Relaxed structures: Cs2Pt3S4

In Cs2Pt3S4, a fraction x of the Pt atoms was replaced by Pd. Every composition used one cell of 9 atoms with 3 of these sites, and the atoms and the lattice relaxed.

Cs2Pt3S4 (Fmmm), relaxed in optB88-vdW (CP2K):
{"group": "Fmmm", "cell": {"a": 6.516, "b": 11.083, "c": 13.51}, "sites": [["Cs", "8i", 0, 0, 0.3447], ["Pt", "4a", 0, 0, 0], ["Pt", "8e", 0.25, 0.25, 0], ["S", "16m", 0, 0.1682, 0.1102]]}

Cs2PdPt2S4 (C2/m), relaxed in optB88-vdW (CP2K):
{"group": "C2/m", "cell": {"a": 6.438, "b": 13.658, "c": 6.32, "beta": 118.98}, "sites": [["Cs", "4g", 0, 0.3434, 0], ["Pd", "2c", 0, 0, 0.5], ["Pt", "2a", 0, 0, 0], ["Pt", "2d", 0, 0.5, 0.5], ["S", "8j", 0.1726, 0.1103, 0.333]]}

Cs2Pd3S4 (Fmmm), relaxed in PBEsol (VASP):
{"group": "Fmmm", "cell": {"a": 6.265, "b": 10.616, "c": 14.037}, "sites": [["Cs", "8i", 0, 0, 0.3405], ["Pd", "4a", 0, 0, 0], ["Pd", "8e", 0.25, 0.25, 0], ["S", "16m", 0, 0.1681, 0.1073]]}

Cs2Pd3S4 (Fmmm), relaxed in optB88-vdW (CP2K):
{"group": "Fmmm", "cell": {"a": 6.394, "b": 10.82, "c": 13.962}, "sites": [["Cs", "8i", 0, 0, 0.3399], ["Pd", "4a", 0, 0, 0], ["Pd", "8e", 0.25, 0.25, 0], ["S", "16m", 0, 0.1683, 0.1101]]}
